CaLaV3O7 (P21)

The starting structure is that of CaLaAl3O7 (P21), with Al replaced by V.

Method
VASP relaxed the atoms and the lattice in PBE+U, with PBE PAW potentials (O, Ca_pv, V_pv, La), a 520 eV cutoff, Gaussian smearing of 0.05 eV, U = 3.25 eV on V d and 4×3×3 k-points along the computed cell's own vectors. r2SCAN was run once at that geometry, with no U, from the same starting spins. The spins are collinear and spin–orbit coupling is left out, so no moment has an orbital part. An atom's moment is the part within a sphere round it, so the atoms' moments needn't add up to the cell's. In a test, such moments on V to Ni lay typically 0.2 to 0.4 μB from measured ordered moments. In a test, a search of spin orders like the one below ended with antiparallel spins for three in four known antiferromagnets, and with parallel ones for seven in eight ferromagnets.

Computing times, on virtual CPUs of a shared server
Method | k-points | Work | Runs | Total CPU time
PBE+U (VASP) | 4×3×3 | 1 cell of 24 atoms, relaxed | 9 | 8.2 h
r2SCAN (VASP) | 4×3×3 | 1 cell of 24 atoms, fixed geometry | 1 | 89 min
A total includes any relaxation, mostly from another method's geometry, and further runs for band edges, spin states, other properties or references, whose cells and meshes can differ.

The atoms moved far, or the cell changed much in shape, as it relaxed. So its bonds may not be those of the starting structure. The PBE+U formation energy is against the pure elements, each relaxed by the same method but with no U on V. It includes the fitted corrections of Wang et al. (2021) that the Materials Project uses: −0.687 eV for each O and −1.700 eV for each V. In a test on known compounds, such values lay typically 0.05 eV per atom from measured enthalpies, and over 0.18 in one case of ten. It doesn't show whether the crystal is stable against other compounds.

Results
Property | Method and value
Net spin moment of the 24-atom cell | PBE+U gives 12.00 μB, r2SCAN gives 12.00 μB
Formation energy | PBE+U gives −2.860 eV/atom
Volume | PBE+U gives 14.62 Å³ per atom

In PBE+U the state given has parallel spins, and a gap at the computed k-points. Its spins started with sizes of 3 μB on V. The crystal was first relaxed from a start with parallel spins, and two other patterns of signs were then tried at that geometry. The first state is the one given. The nearest other had antiparallel spins that don't cancel, with a net moment of 4.00 μB for this cell, and lay 2 meV per atom of V above it. So small a difference leaves the true order open. The relaxation kept the symmetry of the atoms and their starting spins. Any distortions of under 0.02 Å were then averaged out.

Structure
The crystal is monoclinic (P21). Its 24-atom cell in extended XYZ format, in Å:
24
Lattice="5.5686 0 0.0371 0 8.2108 0 -0.0505 0 7.6732" pbc="T T T"
O 1.609 4.346 1.314
O 3.909 0.241 6.396
O 0.954 7.153 6.791
O 4.564 3.047 0.919
O 1.288 0.997 4.15
O 4.23 5.103 3.56
O 1.142 6.79 2.647
O 4.376 2.685 5.063
O 1.608 1.534 1.326
O 3.91 5.639 6.384
O 3.439 6.889 1.309
O 2.079 2.784 6.401
O 3.799 0.282 3.633
O 1.719 4.387 4.077
Ca 5.437 5.733 0.689
Ca 0.082 1.628 7.021
V 2.8 7.058 7.172
V 2.719 2.953 0.538
V 2.925 1.358 5.167
V 2.593 5.463 2.543
V 3.222 4.222 5.232
V 2.296 0.117 2.478
La 0.185 2.902 3.048
La 5.333 7.007 4.662

Spin moments in μB, in the same order of atoms:
PBE+U: −0.01 −0.01 0.00 0.00 −0.01 −0.01 −0.03 −0.03 0.00 0.00 −0.02 −0.02 −0.02 −0.02 0.01 0.01 1.88 1.88 1.89 1.89 1.91 1.91 0.02 0.02
r2SCAN: 0.00 0.00 0.02 0.02 0.00 0.00 −0.04 −0.04 0.01 0.01 −0.01 −0.01 −0.01 −0.01 0.02 0.02 1.81 1.81 1.86 1.86 1.85 1.85 0.03 0.03